Relaxed structures: ZnP2

In ZnP2, every P atom was replaced by As or Sb. Each began in the structure of ZnP2, and the atoms and the lattice relaxed within its symmetry.

ZnP2 (Pna21), relaxed in AM05 (VASP):
{"group": "Pna2_1", "cell": {"a": 9.208, "b": 5.089, "c": 4.982}, "sites": [["P", "4a", 0.0036, 0.2575, 0.8434], ["P", "4a", 0.1321, 0.5702, 0.6647], ["Zn", "4a", 0.1484, 0.903, 0.9998]]}

ZnP2 (Pna21), relaxed in SCAN+rVV10 (VASP):
{"group": "Pna2_1", "cell": {"a": 9.187, "b": 5.066, "c": 4.964}, "sites": [["P", "4a", 0.0033, 0.2566, 0.8433], ["P", "4a", 0.1312, 0.5701, 0.6647], ["Zn", "4a", 0.1506, 0.9039, 0]]}

ZnP2 (Pna21), relaxed in HSEsol+SOC (our DFT code):
{"group": "Pna2_1", "cell": {"a": 9.211, "b": 5.085, "c": 4.975}, "sites": [["P", "4a", 0.0034, 0.2587, 0.8442], ["P", "4a", 0.131, 0.5692, 0.664], ["Zn", "4a", 0.1488, 0.9034, 0.9998]]}

ZnP2 (Pna21), relaxed in LDA (CP2K):
{"group": "Pna2_1", "cell": {"a": 9.127, "b": 5.042, "c": 4.935}, "sites": [["P", "4a", 0.0036, 0.2556, 0.843], ["P", "4a", 0.133, 0.571, 0.6654], ["Zn", "4a", 0.1488, 0.9031, 0.9996]]}

ZnAs2 (Pna21), relaxed in r2SCAN+rVV10 (our DFT code):
{"group": "Pna2_1", "cell": {"a": 9.641, "b": 5.369, "c": 5.333}, "sites": [["As", "4a", 0.0028, 0.2447, 0.8385], ["As", "4a", 0.1413, 0.5768, 0.6707], ["Zn", "4a", 0.1471, 0.8993, 0.9988]]}

ZnAs2 (Pna21), relaxed in SCAN+rVV10 (VASP):
{"group": "Pna2_1", "cell": {"a": 9.621, "b": 5.361, "c": 5.329}, "sites": [["As", "4a", 0.0027, 0.2451, 0.8384], ["As", "4a", 0.1423, 0.5778, 0.6707], ["Zn", "4a", 0.1455, 0.8999, 0.9989]]}

ZnAs2 (Pna21), relaxed in HSEsol+SOC (our DFT code):
{"group": "Pna2_1", "cell": {"a": 9.648, "b": 5.357, "c": 5.317}, "sites": [["As", "4a", 0.0026, 0.2458, 0.839], ["As", "4a", 0.1396, 0.5762, 0.6699], ["Zn", "4a", 0.1475, 0.9001, 0.9991]]}

ZnAs2 (Pna21), relaxed in LDA (CP2K):
{"group": "Pna2_1", "cell": {"a": 9.583, "b": 5.328, "c": 5.294}, "sites": [["As", "4a", 0.0028, 0.2422, 0.8376], ["As", "4a", 0.1424, 0.5786, 0.6715], ["Zn", "4a", 0.1473, 0.8997, 0.9989]]}

ZnSb2 (Pna21), relaxed in HSE06 (our DFT code):
{"group": "Pna2_1", "cell": {"a": 10.639, "b": 5.959, "c": 5.963}, "sites": [["Sb", "4a", 0.0013, 0.2336, 0.8325], ["Sb", "4a", 0.1505, 0.5861, 0.6774], ["Zn", "4a", 0.1449, 0.9025, 0.9981]]}

ZnSb2 (Pna21), relaxed in PBEsol (our DFT code):
{"group": "Pna2_1", "cell": {"a": 10.507, "b": 5.903, "c": 5.903}, "sites": [["Sb", "4a", 0.0014, 0.2301, 0.8311], ["Sb", "4a", 0.1537, 0.5886, 0.6796], ["Zn", "4a", 0.1449, 0.9022, 0.9974]]}

ZnSb2 (Pna21), relaxed in r2SCAN (our DFT code):
{"group": "Pna2_1", "cell": {"a": 10.572, "b": 5.946, "c": 5.949}, "sites": [["Sb", "4a", 0.0013, 0.2323, 0.8314], ["Sb", "4a", 0.1531, 0.588, 0.679], ["Zn", "4a", 0.144, 0.903, 0.9976]]}

ZnSb2 (Pna21), relaxed in AM05 (VASP):
{"group": "Pna2_1", "cell": {"a": 10.564, "b": 5.922, "c": 5.925}, "sites": [["Sb", "4a", 0.0013, 0.2301, 0.831], ["Sb", "4a", 0.1531, 0.5883, 0.6792], ["Zn", "4a", 0.1449, 0.9026, 0.9978]]}

ZnSb2 (Pna21), relaxed in r2SCAN+rVV10 (our DFT code):
{"group": "Pna2_1", "cell": {"a": 10.504, "b": 5.917, "c": 5.917}, "sites": [["Sb", "4a", 0.0014, 0.2319, 0.8312], ["Sb", "4a", 0.1539, 0.5886, 0.6795], ["Zn", "4a", 0.1442, 0.9028, 0.9973]]}

ZnSb2 (Pna21), relaxed in HSEsol+SOC (our DFT code):
{"group": "Pna2_1", "cell": {"a": 10.504, "b": 5.89, "c": 5.894}, "sites": [["Sb", "4a", 0.0012, 0.2321, 0.832], ["Sb", "4a", 0.1515, 0.5871, 0.6782], ["Zn", "4a", 0.1451, 0.9027, 0.9978]]}

ZnSb2 (Pna21), relaxed in LDA (CP2K):
{"group": "Pna2_1", "cell": {"a": 10.417, "b": 5.864, "c": 5.858}, "sites": [["Sb", "4a", 0.0013, 0.2306, 0.8307], ["Sb", "4a", 0.1544, 0.5895, 0.6802], ["Zn", "4a", 0.1442, 0.9037, 0.9971]]}

ZnAs2 (Pna21), held on the lattice of ZnP2, relaxed in HSE06 (our DFT code):
{"group": "Pna2_1", "cell": {"a": 9.3, "b": 5.136, "c": 5.023}, "sites": [["As", "4a", 0.0035, 0.2375, 0.8399], ["As", "4a", 0.1411, 0.5749, 0.6706], ["Zn", "4a", 0.1518, 0.8962, 0.9975]]}

ZnAs2 (Pna21), held on the lattice of ZnP2, relaxed in PBEsol (our DFT code):
{"group": "Pna2_1", "cell": {"a": 9.19, "b": 5.078, "c": 4.97}, "sites": [["As", "4a", 0.0039, 0.233, 0.8384], ["As", "4a", 0.1428, 0.5769, 0.6718], ["Zn", "4a", 0.1527, 0.8949, 0.9977]]}

ZnAs2 (Pna21), held on the lattice of ZnP2, relaxed in r2SCAN (our DFT code):
{"group": "Pna2_1", "cell": {"a": 9.229, "b": 5.108, "c": 5.004}, "sites": [["As", "4a", 0.0035, 0.2372, 0.8389], ["As", "4a", 0.143, 0.5765, 0.6716], ["Zn", "4a", 0.1509, 0.8966, 0.9974]]}

ZnAs2 (Pna21), held on the lattice of ZnP2, relaxed in r2SCAN+rVV10 (our DFT code):
{"group": "Pna2_1", "cell": {"a": 9.199, "b": 5.091, "c": 4.985}, "sites": [["As", "4a", 0.0036, 0.2363, 0.839], ["As", "4a", 0.1432, 0.5764, 0.6717], ["Zn", "4a", 0.1512, 0.8961, 0.9973]]}

ZnAs2 (Pna21), held on the lattice of ZnP2, relaxed in SCAN+rVV10 (VASP):
{"group": "Pna2_1", "cell": {"a": 9.188, "b": 5.065, "c": 4.965}, "sites": [["As", "4a", 0.0037, 0.2334, 0.8385], ["As", "4a", 0.1428, 0.5767, 0.6715], ["Zn", "4a", 0.1526, 0.8951, 0.9979]]}

ZnAs2 (Pna21), held on the lattice of ZnP2, relaxed in HSEsol+SOC (our DFT code):
{"group": "Pna2_1", "cell": {"a": 9.211, "b": 5.085, "c": 4.975}, "sites": [["As", "4a", 0.0034, 0.2362, 0.8395], ["As", "4a", 0.1415, 0.5754, 0.6711], ["Zn", "4a", 0.1521, 0.8963, 0.9975]]}

ZnAs2 (Pna21), held on the lattice of ZnP2, relaxed in LDA (CP2K):
{"group": "Pna2_1", "cell": {"a": 9.126, "b": 5.042, "c": 4.935}, "sites": [["As", "4a", 0.0039, 0.2324, 0.8384], ["As", "4a", 0.1431, 0.5769, 0.6719], ["Zn", "4a", 0.1526, 0.8949, 0.9977]]}
